Relaxed structures: BaSrTi2O6

A uniaxial stress strained BaSrTi2O6 along [110]. Positive strain is tensile. The atoms and the rest of the lattice relaxed, so that the only stress is the imposed one.

BaSrTi2O6 (P4mm), -1.6% uniaxial strain along [110], relaxed in PBEsol (GPAW):
{"group": "Cmm2", "cell": {"a": 5.475, "b": 5.582, "c": 7.992}, "sites": [["Ba", "2b", 0, 0.5, 0.2097], ["O", "2a", 0, 0, 0.2228], ["O", "2a", 0, 0, 0.7179], ["O", "4c", 0.25, 0.25, 0.4768], ["O", "4c", 0.25, 0.25, 0.9604], ["Sr", "2b", 0, 0.5, 0.7073], ["Ti", "2a", 0, 0, 0.4594], ["Ti", "2a", 0, 0, 0.9484]]}

BaSrTi2O6 (P4mm), -0.8% uniaxial strain along [110], relaxed in PBEsol (GPAW):
{"group": "Cmm2", "cell": {"a": 5.52, "b": 5.574, "c": 7.964}, "sites": [["Ba", "2b", 0, 0.5, 0.2101], ["O", "2a", 0, 0, 0.2219], ["O", "2a", 0, 0, 0.7176], ["O", "4c", 0.25, 0.25, 0.4763], ["O", "4c", 0.25, 0.25, 0.96], ["Sr", "2b", 0, 0.5, 0.708], ["Ti", "2a", 0, 0, 0.4601], ["Ti", "2a", 0, 0, 0.9495]]}

BaSrTi2O6 (P4mm), +0.8% uniaxial strain along [110], relaxed in PBEsol (GPAW) (doubtful):
{"group": "Cmm2", "cell": {"a": 5.559, "b": 5.609, "c": 7.907}, "sites": [["Ba", "2b", 0, 0.5, 0.789], ["O", "2a", 0, 0, 0.283], ["O", "2a", 0, 0, 0.7797], ["O", "4c", 0.25, 0.25, 0.0407], ["O", "4c", 0.25, 0.25, 0.5246], ["Sr", "2b", 0, 0.5, 0.2907], ["Ti", "2a", 0, 0, 0.0484], ["Ti", "2a", 0, 0, 0.5385]]}

BaSrTi2O6 (P4mm), +1.6% uniaxial strain along [110], relaxed in PBEsol (GPAW) (doubtful):
{"group": "Cmm2", "cell": {"a": 5.551, "b": 5.653, "c": 7.883}, "sites": [["Ba", "2b", 0, 0.5, 0.7887], ["O", "2a", 0, 0, 0.2833], ["O", "2a", 0, 0, 0.7804], ["O", "4c", 0.25, 0.25, 0.041], ["O", "4c", 0.25, 0.25, 0.5249], ["Sr", "2b", 0, 0.5, 0.2902], ["Ti", "2a", 0, 0, 0.0476], ["Ti", "2a", 0, 0, 0.5379]]}

BaSrTi2O6 (P4mm), +1.6% uniaxial strain along [110], other dimensions held, relaxed in PBEsol (GPAW) (doubtful):
{"group": "Cmm2", "cell": {"a": 5.564, "b": 5.653, "c": 7.944}, "sites": [["Ba", "2b", 0, 0.5, 0.7897], ["O", "2a", 0, 0, 0.2823], ["O", "2a", 0, 0, 0.7781], ["O", "4c", 0.25, 0.25, 0.0402], ["O", "4c", 0.25, 0.25, 0.524], ["Sr", "2b", 0, 0.5, 0.2919], ["Ti", "2a", 0, 0, 0.0499], ["Ti", "2a", 0, 0, 0.5395]]}
